Relaxed structures: Ti2N

In Ti2N, every Ti atom was replaced by Zr, Ru or Hf. Each began in the structure of Ti2N, and the atoms and the lattice relaxed within its symmetry.

Ti2N (P42/mnm), relaxed in revPBE (SIESTA):
{"group": "P4_2/mnm", "cell": {"a": 4.986, "c": 3.055}, "sites": [["N", "2a", 0, 0, 0], ["Ti", "4f", 0.2032, 0.7968, 0.5]]}

Ru2N (P42/mnm), unstable to distortion according to a learned potential, relaxed in r2SCAN (VASP):
{"group": "P4_2/mnm", "cell": {"a": 4.97, "c": 2.803}, "sites": [["N", "2a", 0, 0, 0], ["Ru", "4f", 0.2199, 0.7801, 0.5]]}

Ru2N (P42/mnm), unstable to distortion according to a learned potential, relaxed in PBEsol (VASP):
{"group": "P4_2/mnm", "cell": {"a": 4.938, "c": 2.782}, "sites": [["N", "2a", 0, 0, 0], ["Ru", "4f", 0.2196, 0.7804, 0.5]]}

Hf2N (P42/mnm), unstable to distortion according to a learned potential, relaxed in r2SCAN (VASP):
{"group": "P4_2/mnm", "cell": {"a": 5.314, "c": 3.24}, "sites": [["Hf", "4f", 0.2046, 0.7954, 0.5], ["N", "2a", 0, 0, 0]]}

Hf2N (P42/mnm), unstable to distortion according to a learned potential, relaxed in revPBE (SIESTA):
{"group": "P4_2/mnm", "cell": {"a": 5.382, "c": 3.276}, "sites": [["Hf", "4f", 0.205, 0.795, 0.5], ["N", "2a", 0, 0, 0]]}
